Relaxed structures: HfTiGe2

In HfTiGe2, every Ti atom was replaced by Zr, Nb or Mo. Each began in the structure of HfTiGe2, and the atoms and the lattice relaxed within its symmetry.

HfTiGe2 (R-3m), relaxed in r2SCAN (our DFT code):
{"group": "R-3m", "cell": {"a": 3.761, "c": 18.192}, "sites": [["Ge", "6c", 0, 0, 0.2547], ["Hf", "3b", 0, 0, 0.5], ["Ti", "3a", 0, 0, 0]]}

HfTiGe2 (R-3m), relaxed in PBEsol (our DFT code):
{"group": "R-3m", "cell": {"a": 3.739, "c": 17.905}, "sites": [["Ge", "6c", 0, 0, 0.2552], ["Hf", "3b", 0, 0, 0.5], ["Ti", "3a", 0, 0, 0]]}

HfTiGe2 (R-3m), relaxed in optB88-vdW (VASP):
{"group": "R-3m", "cell": {"a": 3.782, "c": 18.273}, "sites": [["Ge", "6c", 0, 0, 0.2549], ["Hf", "3b", 0, 0, 0.5], ["Ti", "3a", 0, 0, 0]]}

HfTiGe2 (R-3m), relaxed in BEEF-vdW (VASP):
{"group": "R-3m", "cell": {"a": 3.785, "c": 18.214}, "sites": [["Ge", "6c", 0, 0, 0.255], ["Hf", "3b", 0, 0, 0.5], ["Ti", "3a", 0, 0, 0]]}

HfTiGe2 (R-3m), relaxed in TPSS (VASP):
{"group": "R-3m", "cell": {"a": 3.769, "c": 18.002}, "sites": [["Ge", "6c", 0, 0, 0.2552], ["Hf", "3b", 0, 0, 0.5], ["Ti", "3a", 0, 0, 0]]}

HfTiGe2 (R-3m), relaxed in HSE06 (our DFT code):
{"group": "R-3m", "cell": {"a": 3.755, "c": 18.187}, "sites": [["Ge", "6c", 0, 0, 0.2554], ["Hf", "3b", 0, 0, 0.5], ["Ti", "3a", 0, 0, 0]]}

HfZrGe2 (R-3m), relaxed in BEEF-vdW (VASP):
{"group": "R-3m", "cell": {"a": 3.867, "c": 18.89}, "sites": [["Ge", "6c", 0, 0, 0.2491], ["Hf", "3b", 0, 0, 0.5], ["Zr", "3a", 0, 0, 0]]}

HfZrGe2 (R-3m), relaxed in TPSS (VASP):
{"group": "R-3m", "cell": {"a": 3.846, "c": 18.79}, "sites": [["Ge", "6c", 0, 0, 0.2491], ["Hf", "3b", 0, 0, 0.5], ["Zr", "3a", 0, 0, 0]]}

HfZrGe2 (R-3m), relaxed in HSE06 (our DFT code):
{"group": "R-3m", "cell": {"a": 3.849, "c": 18.807}, "sites": [["Ge", "6c", 0, 0, 0.2494], ["Hf", "3b", 0, 0, 0.5], ["Zr", "3a", 0, 0, 0]]}

HfNbGe2 (R-3m), relaxed in r2SCAN (our DFT code):
{"group": "R-3m", "cell": {"a": 3.749, "c": 18.588}, "sites": [["Ge", "6c", 0, 0, 0.2527], ["Hf", "3b", 0, 0, 0.5], ["Nb", "3a", 0, 0, 0]]}

HfNbGe2 (R-3m), relaxed in PBEsol (our DFT code):
{"group": "R-3m", "cell": {"a": 3.709, "c": 18.527}, "sites": [["Ge", "6c", 0, 0, 0.2528], ["Hf", "3b", 0, 0, 0.5], ["Nb", "3a", 0, 0, 0]]}

HfNbGe2 (R-3m), relaxed in optB88-vdW (VASP):
{"group": "R-3m", "cell": {"a": 3.766, "c": 18.8}, "sites": [["Ge", "6c", 0, 0, 0.2525], ["Hf", "3b", 0, 0, 0.5], ["Nb", "3a", 0, 0, 0]]}

HfNbGe2 (R-3m), relaxed in BEEF-vdW (VASP):
{"group": "R-3m", "cell": {"a": 3.758, "c": 18.758}, "sites": [["Ge", "6c", 0, 0, 0.2527], ["Hf", "3b", 0, 0, 0.5], ["Nb", "3a", 0, 0, 0]]}

HfNbGe2 (R-3m), relaxed in TPSS (VASP):
{"group": "R-3m", "cell": {"a": 3.737, "c": 18.697}, "sites": [["Ge", "6c", 0, 0, 0.2525], ["Hf", "3b", 0, 0, 0.5], ["Nb", "3a", 0, 0, 0]]}

HfNbGe2 (R-3m), relaxed in HSE06 (our DFT code):
{"group": "R-3m", "cell": {"a": 3.733, "c": 18.617}, "sites": [["Ge", "6c", 0, 0, 0.2533], ["Hf", "3b", 0, 0, 0.5], ["Nb", "3a", 0, 0, 0]]}

HfMoGe2 (R-3m), unstable to distortion according to a learned potential, relaxed in PBEsol (our DFT code):
{"group": "R-3m", "cell": {"a": 3.67, "c": 18.259}, "sites": [["Ge", "6c", 0, 0, 0.2557], ["Hf", "3b", 0, 0, 0.5], ["Mo", "3a", 0, 0, 0]]}

HfMoGe2 (R-3m), unstable to distortion according to a learned potential, relaxed in BEEF-vdW (VASP):
{"group": "R-3m", "cell": {"a": 3.714, "c": 18.563}, "sites": [["Ge", "6c", 0, 0, 0.2554], ["Hf", "3b", 0, 0, 0.5], ["Mo", "3a", 0, 0, 0]]}

HfMoGe2 (R-3m), unstable to distortion according to a learned potential, relaxed in TPSS (VASP):
{"group": "R-3m", "cell": {"a": 3.69, "c": 18.425}, "sites": [["Ge", "6c", 0, 0, 0.2556], ["Hf", "3b", 0, 0, 0.5], ["Mo", "3a", 0, 0, 0]]}

HfMoGe2 (R-3m), unstable to distortion according to a learned potential, relaxed in HSE06 (our DFT code):
{"group": "R-3m", "cell": {"a": 3.666, "c": 18.52}, "sites": [["Ge", "6c", 0, 0, 0.2561], ["Hf", "3b", 0, 0, 0.5], ["Mo", "3a", 0, 0, 0]]}

HfZrGe2 (R-3m), held on the lattice of HfTiGe2, relaxed in r2SCAN (our DFT code):
{"group": "R-3m", "cell": {"a": 3.761, "c": 18.192}, "sites": [["Ge", "6c", 0, 0, 0.2491], ["Hf", "3b", 0, 0, 0.5], ["Zr", "3a", 0, 0, 0]]}

HfZrGe2 (R-3m), held on the lattice of HfTiGe2, relaxed in PBEsol (our DFT code):
{"group": "R-3m", "cell": {"a": 3.74, "c": 17.902}, "sites": [["Ge", "6c", 0, 0, 0.2492], ["Hf", "3b", 0, 0, 0.5], ["Zr", "3a", 0, 0, 0]]}

HfZrGe2 (R-3m), held on the lattice of HfTiGe2, relaxed in BEEF-vdW (VASP):
{"group": "R-3m", "cell": {"a": 3.785, "c": 18.213}, "sites": [["Ge", "6c", 0, 0, 0.2492], ["Hf", "3b", 0, 0, 0.5], ["Zr", "3a", 0, 0, 0]]}

HfZrGe2 (R-3m), held on the lattice of HfTiGe2, relaxed in TPSS (VASP):
{"group": "R-3m", "cell": {"a": 3.769, "c": 18.002}, "sites": [["Ge", "6c", 0, 0, 0.2491], ["Hf", "3b", 0, 0, 0.5], ["Zr", "3a", 0, 0, 0]]}

HfZrGe2 (R-3m), held on the lattice of HfTiGe2, relaxed in HSE06 (our DFT code):
{"group": "R-3m", "cell": {"a": 3.755, "c": 18.188}, "sites": [["Ge", "6c", 0, 0, 0.2495], ["Hf", "3b", 0, 0, 0.5], ["Zr", "3a", 0, 0, 0]]}
